Computed properties of Rb2HfF4Br2 (C2/m)

Rb2HfF4Br2 was built from Cs2HfF4Cl2 (C2/m) by replacing Cl by Br, then replacing Cs by Rb.

Method
r2SCAN: meta-GGA DFT (VASP), gave the structure
HSE06: hybrid DFT (VASP), relaxed for itself
PBEsol: plane-wave DFT (GPAW), relaxed for itself

Computing times, on virtual CPUs of a shared Intel Xeon server
Method | k-points | One run
r2SCAN (VASP) | 5×5×5 | not given
r2SCAN (GPAW) | 5×5×5 | 4.9 min on 8 CPUs
PBEsol (GPAW) | 5×5×5 | 4.8 min on 2 CPUs
TM (VASP) | 5×5×5 | not given
HSE06 (VASP) | 3×3×3 | not given
M06-SX (VASP) | 3×3×3 | not given
One run is the wall time to compute the 9-atom cell from scratch, at fixed geometry with those k-points, plus any analysis of its bands, orbitals and charges, which differs between methods. Semilocal runs correct the energies, forces and stresses of HSE06 (VASP) for a coarse k-mesh, and a single run's time leaves them out.

The formation energy's elemental references include the Br2 molecule. The HSE06 k-mesh is coarse, which can put its gap about 0.05 eV off.

Structure
The crystal is monoclinic, C2/m (No. 12), with a = 13.233 Å, b = 6.337 Å, c = 5.265 Å, β = 93.0°. Its sites are F 8j (0.0390, 0.227, 0.243); Br 4i (0.8128, 0, 0.163); Rb 4i (0.3710, 0, 0.374); Hf 2a (0, 0, 0). Rb has 4 F at 2.87 to 2.93 Å; Hf has 2 Br at 2.66 and 4 F at 1.98 Å.

Properties
Band gap (eV): r2SCAN gives 5.56, HSE06 gives 6.26, PBEsol gives 4.94
Formation energy (eV/atom): r2SCAN gives −3.153, HSE06 gives −3.017, PBEsol gives −2.862
Volume per atom (Å³): r2SCAN gives 24.50, HSE06 gives 26.28, PBEsol gives 24.56
Harmonic-mean electron mass (m_e): r2SCAN gives 3.394, PBEsol gives 2.158

In r2SCAN the gap is nearly direct; the valence edge is mainly Br p; the conduction edge is mainly Hf d.

Stability
At 0 K, the machine-learned potential PET-MAD-S 1.6+D3(BJ) finds no imaginary vibration in a supercell of 72 atoms.